Relaxed structures: Nb4CN3

In Nb4CN3, every Nb atom was replaced by Zr or Ta. Each began in the structure of Nb4CN3, and the atoms and the lattice relaxed within its symmetry.

Nb4CN3 (Pm), relaxed in r2SCAN (our DFT code):
{"group": "Pm", "cell": {"a": 5.35, "b": 3.088, "c": 6.05, "beta": 106.92}, "sites": [["C", "1b", 0.0385, 0.5, 0.3114], ["N", "1a", 0.3844, 0, 0.8656], ["N", "1a", 0.5371, 0, 0.3037], ["N", "1b", 0.9015, 0.5, 0.8695], ["Nb", "1a", 0.2779, 0, 0.5241], ["Nb", "1a", 0.7897, 0, 0.0644], ["Nb", "1b", 0.2938, 0.5, 0.0681], ["Nb", "1b", 0.7772, 0.5, 0.5333]]}

Nb4CN3 (Pm), relaxed in PBEsol (our DFT code):
{"group": "Pm", "cell": {"a": 5.32, "b": 3.07, "c": 5.998, "beta": 106.89}, "sites": [["C", "1b", 0.0371, 0.5, 0.31], ["N", "1a", 0.3852, 0, 0.8667], ["N", "1a", 0.5377, 0, 0.3036], ["N", "1b", 0.9024, 0.5, 0.8702], ["Nb", "1a", 0.2778, 0, 0.5237], ["Nb", "1a", 0.7898, 0, 0.0648], ["Nb", "1b", 0.2947, 0.5, 0.0699], ["Nb", "1b", 0.7753, 0.5, 0.5312]]}

Nb4CN3 (Pm), relaxed in rVV10 (VASP):
{"group": "Pm", "cell": {"a": 5.434, "b": 3.137, "c": 6.151, "beta": 107.0}, "sites": [["C", "1b", 0.0383, 0.5, 0.3111], ["N", "1a", 0.384, 0, 0.8651], ["N", "1a", 0.5377, 0, 0.3035], ["N", "1b", 0.901, 0.5, 0.8693], ["Nb", "1a", 0.277, 0, 0.5234], ["Nb", "1a", 0.7904, 0, 0.0655], ["Nb", "1b", 0.294, 0.5, 0.0692], ["Nb", "1b", 0.7776, 0.5, 0.5329]]}

Nb4CN3 (Pm), relaxed in TM (VASP):
{"group": "Pm", "cell": {"a": 5.335, "b": 3.079, "c": 6.039, "beta": 106.85}, "sites": [["C", "1b", 0.0371, 0.5, 0.3095], ["N", "1a", 0.3843, 0, 0.8658], ["N", "1a", 0.5375, 0, 0.3029], ["N", "1b", 0.9024, 0.5, 0.8694], ["Nb", "1a", 0.2772, 0, 0.524], ["Nb", "1a", 0.7906, 0, 0.0657], ["Nb", "1b", 0.2945, 0.5, 0.0704], ["Nb", "1b", 0.7765, 0.5, 0.5324]]}

Nb4CN3 (Pm), relaxed in r2SCAN+SOC (our DFT code):
{"group": "Pm", "cell": {"a": 5.351, "b": 3.087, "c": 6.049, "beta": 106.9}, "sites": [["C", "1b", 0.0384, 0.5, 0.3114], ["N", "1a", 0.3844, 0, 0.8656], ["N", "1a", 0.537, 0, 0.3036], ["N", "1b", 0.9018, 0.5, 0.8696], ["Nb", "1a", 0.2777, 0, 0.524], ["Nb", "1a", 0.7897, 0, 0.0643], ["Nb", "1b", 0.2939, 0.5, 0.0681], ["Nb", "1b", 0.777, 0.5, 0.5333]]}

Nb4CN3 (Pm), relaxed in HSE06 (our DFT code):
{"group": "Pm", "cell": {"a": 5.315, "b": 3.074, "c": 6.02, "beta": 107.28}, "sites": [["C", "1b", 0.0392, 0.5, 0.311], ["N", "1a", 0.3821, 0, 0.8661], ["N", "1a", 0.5377, 0, 0.303], ["N", "1b", 0.9008, 0.5, 0.8702], ["Nb", "1a", 0.2785, 0, 0.5238], ["Nb", "1a", 0.7894, 0, 0.064], ["Nb", "1b", 0.2944, 0.5, 0.0678], ["Nb", "1b", 0.778, 0.5, 0.5342]]}

Nb4CN3 (Pm), relaxed in HISS+SOC (our DFT code):
{"group": "Pm", "cell": {"a": 5.302, "b": 3.065, "c": 6.003, "beta": 107.18}, "sites": [["C", "1b", 0.0396, 0.5, 0.3114], ["N", "1a", 0.3821, 0, 0.8658], ["N", "1a", 0.5368, 0, 0.3029], ["N", "1b", 0.9015, 0.5, 0.8698], ["Nb", "1a", 0.2775, 0, 0.5236], ["Nb", "1a", 0.7895, 0, 0.0643], ["Nb", "1b", 0.2945, 0.5, 0.0671], ["Nb", "1b", 0.7785, 0.5, 0.535]]}

Nb4CN3 (Pm), relaxed in LDA (SIESTA):
{"group": "Pm", "cell": {"a": 5.296, "b": 3.055, "c": 5.988, "beta": 106.79}, "sites": [["C", "1b", 0.0368, 0.5, 0.3096], ["N", "1a", 0.386, 0, 0.8668], ["N", "1a", 0.5376, 0, 0.3037], ["N", "1b", 0.9022, 0.5, 0.8704], ["Nb", "1a", 0.2776, 0, 0.5238], ["Nb", "1a", 0.7899, 0, 0.0649], ["Nb", "1b", 0.2946, 0.5, 0.0696], ["Nb", "1b", 0.7752, 0.5, 0.5311]]}

Zr4CN3 (Pm), relaxed in PBEsol (our DFT code):
{"group": "Pm", "cell": {"a": 5.702, "b": 3.299, "c": 6.064, "beta": 108.05}, "sites": [["C", "1b", 0.0421, 0.5, 0.323], ["N", "1a", 0.3904, 0, 0.8711], ["N", "1a", 0.5449, 0, 0.3239], ["N", "1b", 0.8951, 0.5, 0.8658], ["Zr", "1a", 0.2776, 0, 0.5163], ["Zr", "1a", 0.7905, 0, 0.0639], ["Zr", "1b", 0.2905, 0.5, 0.0624], ["Zr", "1b", 0.7689, 0.5, 0.5135]]}

Zr4CN3 (Pm), relaxed in r2SCAN+SOC (our DFT code):
{"group": "Pm", "cell": {"a": 5.756, "b": 3.332, "c": 6.106, "beta": 108.17}, "sites": [["C", "1b", 0.0431, 0.5, 0.3262], ["N", "1a", 0.3892, 0, 0.8708], ["N", "1a", 0.5475, 0, 0.3286], ["N", "1b", 0.8942, 0.5, 0.8632], ["Zr", "1a", 0.2779, 0, 0.5154], ["Zr", "1a", 0.7908, 0, 0.0638], ["Zr", "1b", 0.2887, 0.5, 0.0599], ["Zr", "1b", 0.7686, 0.5, 0.512]]}

Zr4CN3 (Pm), relaxed in HSE06 (our DFT code):
{"group": "Pm", "cell": {"a": 5.736, "b": 3.321, "c": 6.081, "beta": 108.41}, "sites": [["C", "1b", 0.0436, 0.5, 0.3251], ["N", "1a", 0.3871, 0, 0.8711], ["N", "1a", 0.5486, 0, 0.3286], ["N", "1b", 0.8927, 0.5, 0.8634], ["Zr", "1a", 0.2791, 0, 0.5152], ["Zr", "1a", 0.7905, 0, 0.0647], ["Zr", "1b", 0.2883, 0.5, 0.0599], ["Zr", "1b", 0.7701, 0.5, 0.512]]}

Zr4CN3 (Pm), relaxed in HISS+SOC (our DFT code):
{"group": "Pm", "cell": {"a": 5.733, "b": 3.319, "c": 6.069, "beta": 108.43}, "sites": [["C", "1b", 0.0436, 0.5, 0.3261], ["N", "1a", 0.3872, 0, 0.8713], ["N", "1a", 0.5495, 0, 0.3305], ["N", "1b", 0.8927, 0.5, 0.8625], ["Zr", "1a", 0.2786, 0, 0.5146], ["Zr", "1a", 0.7908, 0, 0.0649], ["Zr", "1b", 0.2876, 0.5, 0.0589], ["Zr", "1b", 0.7699, 0.5, 0.5112]]}

Ta4CN3 (Pm), relaxed in PBEsol (our DFT code):
{"group": "Pm", "cell": {"a": 5.281, "b": 3.052, "c": 6.057, "beta": 106.88}, "sites": [["C", "1b", 0.0363, 0.5, 0.3076], ["N", "1a", 0.3832, 0, 0.8672], ["N", "1a", 0.5379, 0, 0.3006], ["N", "1b", 0.9022, 0.5, 0.8694], ["Ta", "1a", 0.2782, 0, 0.5262], ["Ta", "1a", 0.7911, 0, 0.0656], ["Ta", "1b", 0.2946, 0.5, 0.0711], ["Ta", "1b", 0.7766, 0.5, 0.5323]]}

Ta4CN3 (Pm), relaxed in rVV10 (VASP):
{"group": "Pm", "cell": {"a": 5.366, "b": 3.101, "c": 6.182, "beta": 106.88}, "sites": [["C", "1b", 0.037, 0.5, 0.3077], ["N", "1a", 0.383, 0, 0.8659], ["N", "1a", 0.5373, 0, 0.2997], ["N", "1b", 0.9009, 0.5, 0.8685], ["Ta", "1a", 0.2777, 0, 0.5272], ["Ta", "1a", 0.792, 0, 0.0667], ["Ta", "1b", 0.2938, 0.5, 0.0698], ["Ta", "1b", 0.7783, 0.5, 0.5345]]}

Ta4CN3 (Pm), relaxed in TM (VASP):
{"group": "Pm", "cell": {"a": 5.295, "b": 3.059, "c": 6.095, "beta": 106.81}, "sites": [["C", "1b", 0.0362, 0.5, 0.3071], ["N", "1a", 0.383, 0, 0.8664], ["N", "1a", 0.5376, 0, 0.3002], ["N", "1b", 0.9022, 0.5, 0.8685], ["Ta", "1a", 0.2771, 0, 0.5263], ["Ta", "1a", 0.7921, 0, 0.0668], ["Ta", "1b", 0.2945, 0.5, 0.0717], ["Ta", "1b", 0.7774, 0.5, 0.533]]}

Ta4CN3 (Pm), relaxed in r2SCAN+SOC (our DFT code):
{"group": "Pm", "cell": {"a": 5.3, "b": 3.065, "c": 6.089, "beta": 106.95}, "sites": [["C", "1b", 0.0373, 0.5, 0.3094], ["N", "1a", 0.3823, 0, 0.8659], ["N", "1a", 0.5373, 0, 0.3001], ["N", "1b", 0.9026, 0.5, 0.8694], ["Ta", "1a", 0.2779, 0, 0.5258], ["Ta", "1a", 0.791, 0, 0.0654], ["Ta", "1b", 0.2948, 0.5, 0.0696], ["Ta", "1b", 0.7768, 0.5, 0.5344]]}

Ta4CN3 (Pm), relaxed in HSE06 (our DFT code):
{"group": "Pm", "cell": {"a": 5.293, "b": 3.066, "c": 6.068, "beta": 107.24}, "sites": [["C", "1b", 0.0374, 0.5, 0.3089], ["N", "1a", 0.381, 0, 0.8666], ["N", "1a", 0.538, 0, 0.3005], ["N", "1b", 0.9034, 0.5, 0.8702], ["Ta", "1a", 0.2762, 0, 0.5254], ["Ta", "1a", 0.7908, 0, 0.0641], ["Ta", "1b", 0.2961, 0.5, 0.0697], ["Ta", "1b", 0.7772, 0.5, 0.5347]]}

Ta4CN3 (Pm), relaxed in HISS+SOC (our DFT code):
{"group": "Pm", "cell": {"a": 5.276, "b": 3.055, "c": 6.05, "beta": 107.21}, "sites": [["C", "1b", 0.0379, 0.5, 0.3091], ["N", "1a", 0.3811, 0, 0.8666], ["N", "1a", 0.5373, 0, 0.3005], ["N", "1b", 0.9032, 0.5, 0.8699], ["Ta", "1a", 0.276, 0, 0.5252], ["Ta", "1a", 0.7908, 0, 0.0646], ["Ta", "1b", 0.2959, 0.5, 0.069], ["Ta", "1b", 0.7777, 0.5, 0.5351]]}

Ta4CN3 (Pm), relaxed in LDA (SIESTA):
{"group": "Pm", "cell": {"a": 5.244, "b": 3.029, "c": 6.025, "beta": 106.78}, "sites": [["C", "1b", 0.0363, 0.5, 0.3074], ["N", "1a", 0.3837, 0, 0.8671], ["N", "1a", 0.5378, 0, 0.301], ["N", "1b", 0.9017, 0.5, 0.8695], ["Ta", "1a", 0.2782, 0, 0.5262], ["Ta", "1a", 0.791, 0, 0.0655], ["Ta", "1b", 0.2943, 0.5, 0.0707], ["Ta", "1b", 0.777, 0.5, 0.5325]]}

Zr4CN3 (Pm), held on the lattice of Nb4CN3, relaxed in r2SCAN (our DFT code):
{"group": "Pm", "cell": {"a": 5.351, "b": 3.088, "c": 6.051, "beta": 106.94}, "sites": [["C", "1b", 0.0402, 0.5, 0.3193], ["N", "1a", 0.391, 0, 0.8663], ["N", "1a", 0.5399, 0, 0.3147], ["N", "1b", 0.8949, 0.5, 0.8622], ["Zr", "1a", 0.2794, 0, 0.5231], ["Zr", "1a", 0.7912, 0, 0.0662], ["Zr", "1b", 0.2927, 0.5, 0.0677], ["Zr", "1b", 0.7707, 0.5, 0.5206]]}

Zr4CN3 (Pm), held on the lattice of Nb4CN3, relaxed in PBEsol (our DFT code):
{"group": "Pm", "cell": {"a": 5.32, "b": 3.07, "c": 6.001, "beta": 106.98}, "sites": [["C", "1b", 0.0398, 0.5, 0.3175], ["N", "1a", 0.391, 0, 0.8666], ["N", "1a", 0.5394, 0, 0.313], ["N", "1b", 0.8951, 0.5, 0.8638], ["Zr", "1a", 0.2793, 0, 0.5232], ["Zr", "1a", 0.791, 0, 0.0663], ["Zr", "1b", 0.2931, 0.5, 0.0682], ["Zr", "1b", 0.7712, 0.5, 0.5215]]}

Zr4CN3 (Pm), held on the lattice of Nb4CN3, relaxed in r2SCAN+SOC (our DFT code):
{"group": "Pm", "cell": {"a": 5.351, "b": 3.088, "c": 6.05, "beta": 106.92}, "sites": [["C", "1b", 0.0401, 0.5, 0.3192], ["N", "1a", 0.3912, 0, 0.8663], ["N", "1a", 0.5398, 0, 0.3147], ["N", "1b", 0.895, 0.5, 0.8621], ["Zr", "1a", 0.2792, 0, 0.5231], ["Zr", "1a", 0.7913, 0, 0.0662], ["Zr", "1b", 0.2927, 0.5, 0.0677], ["Zr", "1b", 0.7706, 0.5, 0.5206]]}

Zr4CN3 (Pm), held on the lattice of Nb4CN3, relaxed in HSE06 (our DFT code):
{"group": "Pm", "cell": {"a": 5.316, "b": 3.074, "c": 6.016, "beta": 107.16}, "sites": [["C", "1b", 0.0423, 0.5, 0.3181], ["N", "1a", 0.3865, 0, 0.866], ["N", "1a", 0.5422, 0, 0.3144], ["N", "1b", 0.8907, 0.5, 0.8624], ["Zr", "1a", 0.2813, 0, 0.5231], ["Zr", "1a", 0.7908, 0, 0.0667], ["Zr", "1b", 0.2926, 0.5, 0.0682], ["Zr", "1b", 0.7737, 0.5, 0.5212]]}

Zr4CN3 (Pm), held on the lattice of Nb4CN3, relaxed in HISS+SOC (our DFT code):
{"group": "Pm", "cell": {"a": 5.302, "b": 3.065, "c": 6.002, "beta": 107.13}, "sites": [["C", "1b", 0.0424, 0.5, 0.3184], ["N", "1a", 0.3867, 0, 0.866], ["N", "1a", 0.5423, 0, 0.3149], ["N", "1b", 0.8906, 0.5, 0.8618], ["Zr", "1a", 0.2807, 0, 0.5229], ["Zr", "1a", 0.7911, 0, 0.0669], ["Zr", "1b", 0.2926, 0.5, 0.0682], ["Zr", "1b", 0.7736, 0.5, 0.5209]]}
